Relaxed structures: C10H14MgN4O8

Biaxial strain was applied to C10H14MgN4O8 in the (001) plane. Positive strain is tensile. The atoms and the rest of the lattice relaxed, so that the only stress is the imposed one.

C10H14MgN4O8 (P-1), relaxed in HSE06+D3 (VASP):
{"group": "P-1", "cell": {"a": 5.254, "b": 7.277, "c": 9.517, "alpha": 80.17, "beta": 89.34, "gamma": 72.49}, "sites": [["C", "2i", 0.0383, 0.9086, 0.8114], ["C", "2i", 0.1432, 0.9806, 0.6867], ["C", "2i", 0.2081, 0.9821, 0.1525], ["C", "2i", 0.3355, 0.8104, 0.246], ["C", "2i", 0.3944, 0.3277, 0.7788], ["H", "2i", 0.0479, 0.5527, 0.1221], ["H", "2i", 0.1499, 0.7713, 0.8767], ["H", "2i", 0.1934, 0.2689, 0.4632], ["H", "2i", 0.2717, 0.4032, 0.0525], ["H", "2i", 0.2734, 0.3644, 0.3107], ["H", "2i", 0.3005, 0.0282, 0.0563], ["H", "2i", 0.3366, 0.903, 0.6517], ["Mg", "1h", 0.5, 0.5, 0.5], ["N", "2i", 0.0123, 0.1456, 0.6013], ["N", "2i", 0.2265, 0.7541, 0.3658], ["O", "2i", 0.2346, 0.4701, 0.134], ["O", "2i", 0.2883, 0.2894, 0.8942], ["O", "2i", 0.2952, 0.4694, 0.6802], ["O", "2i", 0.33, 0.3178, 0.4123]]}

C10H14MgN4O8 (P-1), relaxed in rVV10 (our DFT code):
{"group": "P-1", "cell": {"a": 5.278, "b": 7.228, "c": 9.544, "alpha": 80.67, "beta": 89.78, "gamma": 72.98}, "sites": [["C", "2i", 0.0402, 0.9079, 0.8135], ["C", "2i", 0.1457, 0.979, 0.6885], ["C", "2i", 0.2075, 0.9827, 0.1515], ["C", "2i", 0.3363, 0.8113, 0.2461], ["C", "2i", 0.3929, 0.3262, 0.7786], ["H", "2i", 0.048, 0.5563, 0.1205], ["H", "2i", 0.1522, 0.7713, 0.8802], ["H", "2i", 0.1912, 0.2648, 0.4631], ["H", "2i", 0.2687, 0.3625, 0.3095], ["H", "2i", 0.2712, 0.4048, 0.0506], ["H", "2i", 0.3, 0.0284, 0.0553], ["H", "2i", 0.3397, 0.9013, 0.6542], ["Mg", "1h", 0.5, 0.5, 0.5], ["N", "2i", 0.0144, 0.1441, 0.6009], ["N", "2i", 0.2276, 0.7544, 0.3669], ["O", "2i", 0.2372, 0.4755, 0.132], ["O", "2i", 0.2866, 0.2852, 0.8943], ["O", "2i", 0.2915, 0.4703, 0.6804], ["O", "2i", 0.3296, 0.3132, 0.4113]]}

C10H14MgN4O8 (P-1), relaxed in r2SCAN+D3(BJ) (our DFT code):
{"group": "P-1", "cell": {"a": 5.217, "b": 7.201, "c": 9.511, "alpha": 99.32, "beta": 90.16, "gamma": 106.59}, "sites": [["C", "2i", 0.0354, 0.0914, 0.8132], ["C", "2i", 0.141, 0.0206, 0.6886], ["C", "2i", 0.2111, 0.0188, 0.1518], ["C", "2i", 0.3377, 0.1902, 0.246], ["C", "2i", 0.392, 0.6717, 0.778], ["H", "2i", 0.0477, 0.4479, 0.1224], ["H", "2i", 0.146, 0.2283, 0.8794], ["H", "2i", 0.1904, 0.7344, 0.4641], ["H", "2i", 0.2683, 0.5965, 0.0522], ["H", "2i", 0.2687, 0.6393, 0.3119], ["H", "2i", 0.3044, 0.9738, 0.0561], ["H", "2i", 0.3339, 0.0987, 0.654], ["Mg", "1h", 0.5, 0.5, 0.5], ["N", "2i", 0.0116, 0.8554, 0.6021], ["N", "2i", 0.228, 0.2466, 0.3657], ["O", "2i", 0.2353, 0.5292, 0.134], ["O", "2i", 0.2861, 0.7118, 0.8927], ["O", "2i", 0.2932, 0.5291, 0.6798], ["O", "2i", 0.3287, 0.6862, 0.4131]]}

C10H14MgN4O8 (P-1), -1.5% biaxial strain in the (001) plane, relaxed in HSE06+D3 (VASP):
{"group": "P-1", "cell": {"a": 5.177, "b": 7.178, "c": 9.631, "alpha": 79.82, "beta": 89.63, "gamma": 72.43}, "sites": [["C", "2i", 0.0453, 0.9032, 0.8155], ["C", "2i", 0.1497, 0.973, 0.6907], ["C", "2i", 0.2039, 0.9841, 0.1499], ["C", "2i", 0.3341, 0.8113, 0.2448], ["C", "2i", 0.3925, 0.3302, 0.778], ["H", "2i", 0.0511, 0.5482, 0.1229], ["H", "2i", 0.1593, 0.7648, 0.882], ["H", "2i", 0.1915, 0.2633, 0.4667], ["H", "2i", 0.268, 0.3608, 0.3146], ["H", "2i", 0.2785, 0.3982, 0.0543], ["H", "2i", 0.2967, 0.0285, 0.054], ["H", "2i", 0.3449, 0.893, 0.6563], ["Mg", "1h", 0.5, 0.5, 0.5], ["N", "2i", 0.016, 0.1393, 0.604], ["N", "2i", 0.2252, 0.757, 0.3643], ["O", "2i", 0.2408, 0.4635, 0.1356], ["O", "2i", 0.2858, 0.2936, 0.8926], ["O", "2i", 0.2913, 0.4724, 0.6784], ["O", "2i", 0.3262, 0.316, 0.4152]]}

C10H14MgN4O8 (P-1), -1.5% biaxial strain in the (001) plane, relaxed in rVV10 (our DFT code):
{"group": "P-1", "cell": {"a": 5.197, "b": 7.118, "c": 9.666, "alpha": 99.61, "beta": 90.09, "gamma": 107.0}, "sites": [["C", "2i", 0.0464, 0.0971, 0.8175], ["C", "2i", 0.1513, 0.0285, 0.6924], ["C", "2i", 0.2043, 0.0156, 0.1491], ["C", "2i", 0.3363, 0.1878, 0.245], ["C", "2i", 0.3895, 0.6713, 0.7773], ["H", "2i", 0.0533, 0.4485, 0.1211], ["H", "2i", 0.1611, 0.2347, 0.8854], ["H", "2i", 0.188, 0.7406, 0.4658], ["H", "2i", 0.263, 0.6414, 0.3129], ["H", "2i", 0.2786, 0.6011, 0.0519], ["H", "2i", 0.297, 0.9718, 0.0531], ["H", "2i", 0.3471, 0.1086, 0.6587], ["Mg", "1h", 0.5, 0.5, 0.5], ["N", "2i", 0.017, 0.8624, 0.6035], ["N", "2i", 0.2275, 0.2425, 0.3655], ["O", "2i", 0.245, 0.5323, 0.1334], ["O", "2i", 0.282, 0.7108, 0.892], ["O", "2i", 0.2863, 0.5266, 0.6783], ["O", "2i", 0.3253, 0.6887, 0.4136]]}

C10H14MgN4O8 (P-1), -1.5% biaxial strain in the (001) plane, relaxed in r2SCAN+D3(BJ) (our DFT code):
{"group": "P-1", "cell": {"a": 5.134, "b": 7.09, "c": 9.628, "alpha": 99.58, "beta": 90.65, "gamma": 106.54}, "sites": [["C", "2i", 0.0414, 0.0974, 0.8177], ["C", "2i", 0.1466, 0.0292, 0.6931], ["C", "2i", 0.2077, 0.0167, 0.1491], ["C", "2i", 0.3368, 0.1894, 0.2446], ["C", "2i", 0.3895, 0.6688, 0.7768], ["H", "2i", 0.052, 0.4527, 0.1233], ["H", "2i", 0.1543, 0.2356, 0.8851], ["H", "2i", 0.1879, 0.7411, 0.4676], ["H", "2i", 0.2621, 0.6441, 0.3159], ["H", "2i", 0.275, 0.6019, 0.0537], ["H", "2i", 0.3013, 0.9736, 0.0537], ["H", "2i", 0.3409, 0.1102, 0.6594], ["Mg", "1h", 0.5, 0.5, 0.5], ["N", "2i", 0.0147, 0.8624, 0.6054], ["N", "2i", 0.2269, 0.2436, 0.3638], ["O", "2i", 0.2422, 0.5369, 0.1357], ["O", "2i", 0.2826, 0.7073, 0.8904], ["O", "2i", 0.2888, 0.5256, 0.6776], ["O", "2i", 0.3246, 0.6893, 0.416]]}

C10H14MgN4O8 (P-1), -0.75% biaxial strain in the (001) plane, relaxed in HSE06+D3 (VASP):
{"group": "P-1", "cell": {"a": 5.216, "b": 7.232, "c": 9.575, "alpha": 79.96, "beta": 89.44, "gamma": 72.42}, "sites": [["C", "2i", 0.0417, 0.9061, 0.8134], ["C", "2i", 0.1463, 0.977, 0.6885], ["C", "2i", 0.206, 0.9828, 0.1512], ["C", "2i", 0.335, 0.8107, 0.2454], ["C", "2i", 0.3931, 0.329, 0.7784], ["H", "2i", 0.0499, 0.5505, 0.1225], ["H", "2i", 0.1546, 0.7684, 0.8793], ["H", "2i", 0.1925, 0.2665, 0.4647], ["H", "2i", 0.2714, 0.3627, 0.3126], ["H", "2i", 0.2754, 0.4007, 0.0534], ["H", "2i", 0.2986, 0.028, 0.055], ["H", "2i", 0.3405, 0.8982, 0.6537], ["Mg", "1h", 0.5, 0.5, 0.5], ["N", "2i", 0.014, 0.1426, 0.6025], ["N", "2i", 0.226, 0.7553, 0.3651], ["O", "2i", 0.2381, 0.4669, 0.1347], ["O", "2i", 0.2866, 0.2915, 0.8934], ["O", "2i", 0.293, 0.4709, 0.6792], ["O", "2i", 0.3284, 0.3171, 0.4137]]}

C10H14MgN4O8 (P-1), -0.75% biaxial strain in the (001) plane, relaxed in rVV10 (our DFT code):
{"group": "P-1", "cell": {"a": 5.237, "b": 7.172, "c": 9.605, "alpha": 80.54, "beta": 89.87, "gamma": 73.0}, "sites": [["C", "2i", 0.0436, 0.9058, 0.8152], ["C", "2i", 0.1487, 0.9757, 0.69], ["C", "2i", 0.2058, 0.9834, 0.1504], ["C", "2i", 0.3365, 0.8118, 0.2457], ["C", "2i", 0.3908, 0.3272, 0.7779], ["H", "2i", 0.0513, 0.5541, 0.1206], ["H", "2i", 0.1572, 0.7688, 0.8826], ["H", "2i", 0.1892, 0.2626, 0.4639], ["H", "2i", 0.2664, 0.3608, 0.3107], ["H", "2i", 0.2752, 0.4019, 0.051], ["H", "2i", 0.2983, 0.0283, 0.0542], ["H", "2i", 0.3437, 0.897, 0.6559], ["Mg", "1h", 0.5, 0.5, 0.5], ["N", "2i", 0.0156, 0.1411, 0.6018], ["N", "2i", 0.2278, 0.7559, 0.3664], ["O", "2i", 0.2416, 0.4717, 0.1324], ["O", "2i", 0.2837, 0.2868, 0.8931], ["O", "2i", 0.2885, 0.4715, 0.6793], ["O", "2i", 0.3274, 0.3126, 0.4121]]}

C10H14MgN4O8 (P-1), -0.75% biaxial strain in the (001) plane, relaxed in r2SCAN+D3(BJ) (our DFT code):
{"group": "P-1", "cell": {"a": 5.173, "b": 7.144, "c": 9.57, "alpha": 99.43, "beta": 90.43, "gamma": 106.54}, "sites": [["C", "2i", 0.0382, 0.0945, 0.8154], ["C", "2i", 0.1436, 0.025, 0.6908], ["C", "2i", 0.2095, 0.0176, 0.1505], ["C", "2i", 0.3374, 0.1898, 0.2453], ["C", "2i", 0.3905, 0.6703, 0.7773], ["H", "2i", 0.0502, 0.4503, 0.1229], ["H", "2i", 0.15, 0.2321, 0.8821], ["H", "2i", 0.1888, 0.7376, 0.4657], ["H", "2i", 0.2657, 0.6418, 0.3138], ["H", "2i", 0.2717, 0.5992, 0.0528], ["H", "2i", 0.303, 0.9736, 0.0549], ["H", "2i", 0.3371, 0.1046, 0.6565], ["Mg", "1h", 0.5, 0.5, 0.5], ["N", "2i", 0.013, 0.8589, 0.6037], ["N", "2i", 0.2276, 0.2451, 0.3647], ["O", "2i", 0.239, 0.5333, 0.1348], ["O", "2i", 0.2839, 0.7096, 0.8914], ["O", "2i", 0.2908, 0.5274, 0.6786], ["O", "2i", 0.3266, 0.6878, 0.4145]]}

C10H14MgN4O8 (P-1), +0.75% biaxial strain in the (001) plane, relaxed in HSE06+D3 (VASP):
{"group": "P-1", "cell": {"a": 5.295, "b": 7.341, "c": 9.462, "alpha": 80.19, "beta": 89.08, "gamma": 72.42}, "sites": [["C", "2i", 0.035, 0.9114, 0.8099], ["C", "2i", 0.1403, 0.9843, 0.6852], ["C", "2i", 0.2101, 0.9808, 0.1533], ["C", "2i", 0.336, 0.8098, 0.2463], ["C", "2i", 0.3954, 0.3266, 0.7796], ["H", "2i", 0.0468, 0.5543, 0.1217], ["H", "2i", 0.1452, 0.7747, 0.8747], ["H", "2i", 0.1954, 0.2717, 0.4622], ["H", "2i", 0.2691, 0.4051, 0.0518], ["H", "2i", 0.2762, 0.3664, 0.3093], ["H", "2i", 0.3026, 0.0277, 0.0571], ["H", "2i", 0.333, 0.9079, 0.6498], ["Mg", "1h", 0.5, 0.5, 0.5], ["N", "2i", 0.011, 0.1486, 0.6002], ["N", "2i", 0.2268, 0.7525, 0.3663], ["O", "2i", 0.2323, 0.473, 0.1331], ["O", "2i", 0.2895, 0.2874, 0.8954], ["O", "2i", 0.2973, 0.4681, 0.6813], ["O", "2i", 0.3322, 0.3191, 0.4114]]}

C10H14MgN4O8 (P-1), +0.75% biaxial strain in the (001) plane, relaxed in rVV10 (our DFT code):
{"group": "P-1", "cell": {"a": 5.316, "b": 7.281, "c": 9.491, "alpha": 80.77, "beta": 89.54, "gamma": 73.0}, "sites": [["C", "2i", 0.0375, 0.9111, 0.8118], ["C", "2i", 0.143, 0.983, 0.6866], ["C", "2i", 0.2089, 0.9813, 0.1525], ["C", "2i", 0.3366, 0.8106, 0.2465], ["C", "2i", 0.3941, 0.325, 0.7792], ["H", "2i", 0.0467, 0.5582, 0.1202], ["H", "2i", 0.1484, 0.775, 0.878], ["H", "2i", 0.1926, 0.2673, 0.4618], ["H", "2i", 0.2684, 0.4071, 0.0499], ["H", "2i", 0.2714, 0.3644, 0.308], ["H", "2i", 0.3013, 0.0279, 0.0561], ["H", "2i", 0.3363, 0.9065, 0.6519], ["Mg", "1h", 0.5, 0.5, 0.5], ["N", "2i", 0.0129, 0.1473, 0.5995], ["N", "2i", 0.228, 0.7528, 0.3676], ["O", "2i", 0.2346, 0.4788, 0.1311], ["O", "2i", 0.2879, 0.2833, 0.8953], ["O", "2i", 0.2936, 0.4688, 0.6814], ["O", "2i", 0.3317, 0.3142, 0.4101]]}

C10H14MgN4O8 (P-1), +0.75% biaxial strain in the (001) plane, relaxed in r2SCAN+D3(BJ) (our DFT code):
{"group": "P-1", "cell": {"a": 5.251, "b": 7.252, "c": 9.46, "alpha": 80.81, "beta": 89.99, "gamma": 73.45}, "sites": [["C", "2i", 0.032, 0.9114, 0.8113], ["C", "2i", 0.1379, 0.9831, 0.6867], ["C", "2i", 0.2132, 0.98, 0.153], ["C", "2i", 0.3385, 0.8092, 0.2465], ["C", "2i", 0.3926, 0.3272, 0.7785], ["H", "2i", 0.0467, 0.554, 0.1221], ["H", "2i", 0.1414, 0.7751, 0.8769], ["H", "2i", 0.1914, 0.2683, 0.4626], ["H", "2i", 0.2656, 0.4058, 0.0513], ["H", "2i", 0.2713, 0.3626, 0.3103], ["H", "2i", 0.3065, 0.0259, 0.0571], ["H", "2i", 0.33, 0.9062, 0.6518], ["Mg", "1h", 0.5, 0.5, 0.5], ["N", "2i", 0.0097, 0.1477, 0.6008], ["N", "2i", 0.2287, 0.7519, 0.3664], ["O", "2i", 0.233, 0.4739, 0.1332], ["O", "2i", 0.2869, 0.2863, 0.8935], ["O", "2i", 0.2948, 0.4694, 0.6807], ["O", "2i", 0.3305, 0.3148, 0.4119]]}

C10H14MgN4O8 (P-1), +1.5% biaxial strain in the (001) plane, relaxed in HSE06+D3 (VASP):
{"group": "P-1", "cell": {"a": 5.335, "b": 7.396, "c": 9.407, "alpha": 80.29, "beta": 88.88, "gamma": 72.42}, "sites": [["C", "2i", 0.032, 0.9141, 0.8081], ["C", "2i", 0.1375, 0.9881, 0.6836], ["C", "2i", 0.2119, 0.9798, 0.1544], ["C", "2i", 0.3365, 0.8093, 0.2468], ["C", "2i", 0.3965, 0.3254, 0.7802], ["H", "2i", 0.0454, 0.5562, 0.1213], ["H", "2i", 0.1409, 0.778, 0.8724], ["H", "2i", 0.1968, 0.2743, 0.4611], ["H", "2i", 0.2662, 0.4074, 0.0509], ["H", "2i", 0.2781, 0.3685, 0.3079], ["H", "2i", 0.3044, 0.0275, 0.0581], ["H", "2i", 0.3295, 0.9129, 0.648], ["Mg", "1h", 0.5, 0.5, 0.5], ["N", "2i", 0.0095, 0.1517, 0.5991], ["N", "2i", 0.2272, 0.7511, 0.3669], ["O", "2i", 0.2296, 0.4763, 0.1321], ["O", "2i", 0.2909, 0.2854, 0.8965], ["O", "2i", 0.2994, 0.4667, 0.6824], ["O", "2i", 0.3339, 0.3203, 0.4104]]}

C10H14MgN4O8 (P-1), +1.5% biaxial strain in the (001) plane, relaxed in rVV10 (our DFT code):
{"group": "P-1", "cell": {"a": 5.355, "b": 7.335, "c": 9.435, "alpha": 80.88, "beta": 89.37, "gamma": 73.0}, "sites": [["C", "2i", 0.0351, 0.9139, 0.8101], ["C", "2i", 0.1407, 0.9868, 0.6849], ["C", "2i", 0.21, 0.9801, 0.1535], ["C", "2i", 0.3365, 0.81, 0.2469], ["C", "2i", 0.3959, 0.324, 0.78], ["H", "2i", 0.0444, 0.5598, 0.12], ["H", "2i", 0.1449, 0.7784, 0.8758], ["H", "2i", 0.1944, 0.2695, 0.461], ["H", "2i", 0.2651, 0.4095, 0.0494], ["H", "2i", 0.2735, 0.3662, 0.3068], ["H", "2i", 0.3023, 0.0275, 0.057], ["H", "2i", 0.3331, 0.9116, 0.65], ["Mg", "1h", 0.5, 0.5, 0.5], ["N", "2i", 0.0117, 0.1504, 0.5983], ["N", "2i", 0.228, 0.7514, 0.3682], ["O", "2i", 0.2312, 0.482, 0.1306], ["O", "2i", 0.2903, 0.2815, 0.8966], ["O", "2i", 0.2963, 0.4674, 0.6826], ["O", "2i", 0.3337, 0.315, 0.4093]]}

C10H14MgN4O8 (P-1), +1.5% biaxial strain in the (001) plane, relaxed in r2SCAN+D3(BJ) (our DFT code):
{"group": "P-1", "cell": {"a": 5.291, "b": 7.306, "c": 9.408, "alpha": 80.92, "beta": 89.76, "gamma": 73.45}, "sites": [["C", "2i", 0.0283, 0.9144, 0.8097], ["C", "2i", 0.1346, 0.9869, 0.6852], ["C", "2i", 0.2156, 0.9786, 0.154], ["C", "2i", 0.3393, 0.8084, 0.247], ["C", "2i", 0.3935, 0.3264, 0.7791], ["H", "2i", 0.0453, 0.5555, 0.122], ["H", "2i", 0.1363, 0.7786, 0.8747], ["H", "2i", 0.1932, 0.2707, 0.4617], ["H", "2i", 0.2628, 0.4078, 0.0509], ["H", "2i", 0.2737, 0.3643, 0.3091], ["H", "2i", 0.309, 0.0251, 0.058], ["H", "2i", 0.326, 0.9112, 0.65], ["Mg", "1h", 0.5, 0.5, 0.5], ["N", "2i", 0.0081, 0.1507, 0.5997], ["N", "2i", 0.2293, 0.7504, 0.367], ["O", "2i", 0.2303, 0.4767, 0.1326], ["O", "2i", 0.2879, 0.2848, 0.8944], ["O", "2i", 0.2968, 0.4683, 0.6817], ["O", "2i", 0.3324, 0.3157, 0.411]]}

C10H14MgN4O8 (P-1), +1.5% biaxial strain in the (001) plane, other dimensions held, relaxed in HSE06+D3 (VASP):
{"group": "P-1", "cell": {"a": 5.336, "b": 7.396, "c": 9.517, "alpha": 80.01, "beta": 89.31, "gamma": 72.42}, "sites": [["C", "2i", 0.0328, 0.9135, 0.8095], ["C", "2i", 0.1366, 0.9862, 0.6855], ["C", "2i", 0.2096, 0.979, 0.1537], ["C", "2i", 0.3347, 0.8082, 0.2462], ["C", "2i", 0.3992, 0.3278, 0.7795], ["H", "2i", 0.0415, 0.551, 0.1234], ["H", "2i", 0.1418, 0.7771, 0.874], ["H", "2i", 0.1967, 0.2729, 0.4636], ["H", "2i", 0.2652, 0.4057, 0.0537], ["H", "2i", 0.2762, 0.3656, 0.3115], ["H", "2i", 0.3011, 0.0257, 0.058], ["H", "2i", 0.3272, 0.9099, 0.6503], ["Mg", "1h", 0.5, 0.5, 0.5], ["N", "2i", 0.0084, 0.1501, 0.601], ["N", "2i", 0.227, 0.7512, 0.3656], ["O", "2i", 0.2258, 0.471, 0.1353], ["O", "2i", 0.2955, 0.2897, 0.8951], ["O", "2i", 0.3012, 0.4681, 0.681], ["O", "2i", 0.3328, 0.3192, 0.4131]]}

C10H14MgN4O8 (P-1), +1.5% biaxial strain in the (001) plane, other dimensions held, relaxed in rVV10 (our DFT code):
{"group": "P-1", "cell": {"a": 5.356, "b": 7.335, "c": 9.551, "alpha": 80.53, "beta": 89.78, "gamma": 73.0}, "sites": [["C", "2i", 0.0351, 0.9126, 0.8114], ["C", "2i", 0.1391, 0.9845, 0.6869], ["C", "2i", 0.2086, 0.98, 0.1529], ["C", "2i", 0.3353, 0.8094, 0.2464], ["C", "2i", 0.3978, 0.326, 0.7792], ["H", "2i", 0.0413, 0.5553, 0.1216], ["H", "2i", 0.1449, 0.7767, 0.8771], ["H", "2i", 0.1942, 0.2684, 0.4629], ["H", "2i", 0.2642, 0.4081, 0.0518], ["H", "2i", 0.2719, 0.3635, 0.31], ["H", "2i", 0.2999, 0.0265, 0.0571], ["H", "2i", 0.3303, 0.9082, 0.6524], ["Mg", "1h", 0.5, 0.5, 0.5], ["N", "2i", 0.0102, 0.1487, 0.6002], ["N", "2i", 0.2282, 0.7516, 0.3669], ["O", "2i", 0.2282, 0.4774, 0.1331], ["O", "2i", 0.294, 0.2853, 0.8951], ["O", "2i", 0.2975, 0.4686, 0.6811], ["O", "2i", 0.3326, 0.314, 0.4117]]}

C10H14MgN4O8 (P-1), +1.5% biaxial strain in the (001) plane, other dimensions held, relaxed in r2SCAN+D3(BJ) (our DFT code):
{"group": "P-1", "cell": {"a": 5.292, "b": 7.305, "c": 9.519, "alpha": 99.46, "beta": 90.17, "gamma": 106.54}, "sites": [["C", "2i", 0.0299, 0.0865, 0.8111], ["C", "2i", 0.1342, 0.015, 0.687], ["C", "2i", 0.2127, 0.0217, 0.1532], ["C", "2i", 0.3372, 0.1922, 0.2464], ["C", "2i", 0.3964, 0.6718, 0.7785], ["H", "2i", 0.0413, 0.4487, 0.1234], ["H", "2i", 0.1384, 0.2225, 0.8764], ["H", "2i", 0.1927, 0.7303, 0.4635], ["H", "2i", 0.2613, 0.5932, 0.0532], ["H", "2i", 0.2718, 0.6378, 0.3121], ["H", "2i", 0.3048, 0.976, 0.0578], ["H", "2i", 0.3243, 0.0916, 0.6523], ["Mg", "1h", 0.5, 0.5, 0.5], ["N", "2i", 0.007, 0.8508, 0.6014], ["N", "2i", 0.229, 0.2492, 0.3658], ["O", "2i", 0.2266, 0.5273, 0.1349], ["O", "2i", 0.293, 0.7117, 0.8933], ["O", "2i", 0.2986, 0.5307, 0.6803], ["O", "2i", 0.3311, 0.6849, 0.4133]]}
